Relaxed structures: W2Mo7Pt3

One point defect at a time was put into W2Mo7Pt3: Pt-on-Mo antisite (site 1 of 4); Mo vacancy (site 3 of 4); Pt-on-W antisite. The perfect cell has 24 atoms. Its lattice was held, and the atoms relaxed.

W2Mo7Pt3 (Pm), relaxed in PBEsol:
{"group": "Pm", "cell": {"a": 5.569, "b": 3.915, "c": 8.8, "beta": 108.45}, "sites": [["Mo", "1a", 0.1733, 0, 0], ["Mo", "1a", 0.4963, 0, 0.6659], ["Mo", "1a", 0.8304, 0, 0.3342], ["Mo", "1b", 0.1629, 0.5, 0.4994], ["Mo", "1b", 0.3349, 0.5, 0.8325], ["Mo", "1b", 0.5025, 0.5, 0.1675], ["Mo", "1b", 0.6636, 0.5, 0.5005], ["Pt", "1a", 0.3309, 0, 0.333], ["Pt", "1a", 0.6709, 0, 0], ["Pt", "1a", 0.998, 0, 0.667], ["W", "1b", 0.0017, 0.5, 0.1669], ["W", "1b", 0.8347, 0.5, 0.8331]]}

A neutral Pt-on-Mo antisite (site 1 of 4) in W2Mo7Pt3 (Pm), 24-atom cell, relaxed in PBEsol:
24
Lattice="-3.9149 0 -5.569 3.9149 0 -5.569 0 -8.3479 -2.7845" pbc="T T T"
Mo 0.006 -5.563 -12.068
Pt 0.019 -2.785 -12.036
Pt 0.019 -5.563 -9.289
Pt 0.027 0 -9.302
Mo 0.007 -2.784 -9.249
W -1.957 -6.923 -7.953
W 1.957 -7.013 -7.911
Mo -1.957 -4.137 -7.909
Mo -1.957 -1.334 -7.878
Mo 1.957 -4.22 -7.846
Mo 1.957 -1.424 -7.839
Mo -0.006 -5.563 -6.499
Pt -0.019 -2.785 -6.467
Mo 0.003 -0.001 -6.527
Mo 1.957 -6.92 -5.172
Mo -1.957 -6.944 -5.137
Pt -1.957 -4.169 -5.092
Mo 1.957 -4.174 -5.088
W -1.957 -1.403 -5.089
W 1.957 -1.425 -5.055
Pt -0.019 -5.563 -3.72
Mo -0.007 -2.784 -3.68
Pt -0.027 0 -3.733
Mo -0.003 -0.001 -0.958

A neutral Mo vacancy (site 3 of 4) in W2Mo7Pt3 (Pm), 24-atom cell, relaxed in PBEsol:
23
Lattice="-3.9149 0 -5.569 3.9149 0 -5.569 0 -8.3479 -2.7845" pbc="T T T"
Pt 0.011 -8.343 -12.115
Mo 0.092 -5.582 -11.98
Pt 0.003 -2.78 -12.047
Mo 0.065 -8.32 -9.396
Mo -0.01 -2.79 -9.256
Pt 0.011 -5.576 -9.25
W -1.957 -7.019 -7.928
W 1.957 -6.905 -7.892
Mo -1.957 -4.224 -7.876
Mo -1.957 -1.374 -7.866
Mo 1.957 -1.429 -7.937
Mo 1.957 -4.204 -7.824
Pt -0.011 -8.343 -6.546
Pt -0.003 -2.78 -6.478
Mo -0.092 -5.582 -6.411
Mo 1.957 -6.935 -5.141
Mo 1.957 -4.176 -5.114
W -1.957 -1.382 -5.135
W 1.957 -1.347 -5.113
Mo -1.957 -4.147 -5.025
Mo -0.065 -8.32 -3.827
Pt -0.011 -5.576 -3.681
Mo 0.01 -2.79 -3.687

A neutral Pt-on-W antisite in W2Mo7Pt3 (Pm), 24-atom cell, relaxed in PBEsol:
24
Lattice="-3.9149 0 -5.569 3.9149 0 -5.569 0 -8.3479 -2.7845" pbc="T T T"
Mo 0.047 -5.559 -12.051
Pt 0.01 -2.775 -12.047
Mo -0.014 -8.345 -9.32
Pt -0.001 -5.567 -9.271
Mo 0.016 -2.792 -9.261
Pt 0.01 -0.005 -9.312
W -1.957 -6.968 -7.919
W 1.957 -6.97 -7.927
Mo -1.957 -4.189 -7.876
Mo -1.957 -1.426 -7.918
Mo 1.957 -1.372 -7.876
Mo 1.957 -4.177 -7.823
Mo -0.047 -5.559 -6.482
Pt -0.01 -2.775 -6.478
Mo 1.957 -6.948 -5.167
Mo -1.957 -6.942 -5.109
Mo -1.957 -4.168 -5.07
Mo 1.957 -4.147 -5.053
Pt -1.957 -1.388 -5.11
W 1.957 -1.394 -5.111
Mo 0.014 -8.345 -3.751
Pt 0.001 -5.567 -3.702
Mo -0.016 -2.792 -3.692
Pt -0.01 -0.005 -3.743
